Relaxed structures: LiBiTa2N4

In LiBiTa2N4, every Bi atom was replaced by In or Sb. Each began in the structure of LiBiTa2N4, and the atoms and the lattice relaxed within its symmetry.

LiInTa2N4 (I-4m2), held on the lattice of LiBiTa2N4, relaxed in PBEsol (VASP):
{"group": "I-4m2", "cell": {"a": 4.506, "c": 9.104}, "sites": [["In", "2b", 0, 0, 0.5], ["Li", "2d", 0, 0.5, 0.75], ["N", "4e", 0, 0, 0.2417], ["N", "4f", 0, 0.5, 0.0073], ["Ta", "2a", 0, 0, 0], ["Ta", "2c", 0, 0.5, 0.25]]}
